Relaxed structures: BaPtSi3

Films of BaPtSi3 with (100) faces were cut to different thicknesses. Each has the bulk's composition, and bare surfaces. Indices refer to the conventional cell of the ordered crystal (I4mm). The in-plane lattice was held at the bulk's, and all atoms relaxed.

The (100) surface of BaPtSi3 (I4mm), 4.4 Å film, relaxed in PBEsol (VASP):
10
Lattice="9.9776 0 0 0 4.3836 0 0 0 15.1929" pbc="T T F"
Ba 8.956 2.192 6.073
Si 6.254 0 6.395
Si 1.58 0 6.59
Si 4.982 2.192 6.737
Pt 2.585 2.192 6.802
Pt 7.574 0 8.39
Si 9.971 0 8.456
Si 6.569 2.192 8.603
Si 1.265 2.192 8.798
Ba 3.967 0 9.12
